Relaxed structures: ZrAl3

In ZrAl3, one Zr atom in 8 was replaced by Sc or Hf. All runs used one cell of 32 atoms, in which the atoms and the lattice relaxed.

Sc substituting for Zr in ZrAl3 (C2/m), 1 in 8, relaxed in r2SCAN (VASP):
32
Lattice="0.0012 -7.9997 -0.0015 7.9997 -0.0012 0.0015 -1.9981 -1.9981 8.6063" pbc="T T T"
Al -0.001 -5.997 0.003
Al 4.002 -5.993 0.004
Al 2.008 -3.999 0.004
Al 5.993 -4.001 0.005
Al 0 -2.003 0.003
Al 4 -2.008 0.005
Al 2.003 -0.002 0.004
Al 5.997 -0.001 0.005
Zr 0 -8.001 2.04
Zr 3.999 -8.002 2.043
Zr -0.001 -4.002 2.043
Sc 3.999 -4.002 2.051
Al 2.005 -5.996 2.15
Al 5.996 -5.997 2.153
Al 2.004 -2.005 2.153
Al 5.996 -2.005 2.157
Al 1.998 -8.001 4.303
Al 6.008 -8.001 4.306
Al 0 -6.003 4.303
Al 4.001 -6.005 4.299
Al 1.996 -4 4.299
Al 6.009 -4.002 4.303
Al 0 -1.993 4.306
Al 3.999 -1.992 4.303
Al 4.002 -7.997 6.433
Al 0.004 -3.999 6.433
Al 4.001 -4 6.434
Al 0.004 -7.997 6.453
Zr 2.005 -5.996 6.567
Zr 6.003 -5.997 6.567
Zr 2.003 -1.998 6.567
Zr 6.003 -1.998 6.574

Sc substituting for Zr in ZrAl3 (C2/m), 1 in 8, relaxed in PBEsol (Quantum ESPRESSO):
32
Lattice="0.0008 -7.9692 -0.0016 7.9692 -0.0008 0.0016 -1.9904 -1.9904 8.582" pbc="T T T"
Al -0.001 -5.974 0.002
Al 3.987 -5.97 0.005
Al 2 -3.983 0.005
Al 5.969 -3.985 0.006
Al 0 -1.995 0.003
Al 3.985 -2.001 0.006
Al 1.995 -0.002 0.004
Al 5.974 -0.001 0.005
Zr 0 -7.97 2.034
Zr 3.984 -7.971 2.037
Zr -0.001 -3.986 2.037
Sc 3.983 -3.987 2.044
Al 1.999 -5.971 2.141
Al 5.971 -5.972 2.144
Al 1.998 -1.999 2.144
Al 5.971 -1.999 2.148
Al 1.99 -7.97 4.29
Al 5.984 -7.97 4.293
Al 0 -5.98 4.29
Al 3.986 -5.981 4.286
Al 1.989 -3.984 4.286
Al 5.985 -3.986 4.29
Al 0 -1.986 4.293
Al 3.984 -1.985 4.29
Al 0.004 -7.966 6.438
Al 3.986 -7.966 6.421
Al 0.004 -3.984 6.421
Al 3.986 -3.984 6.422
Zr 1.997 -5.973 6.549
Zr 5.98 -5.974 6.549
Zr 1.996 -1.99 6.549
Zr 5.98 -1.99 6.555
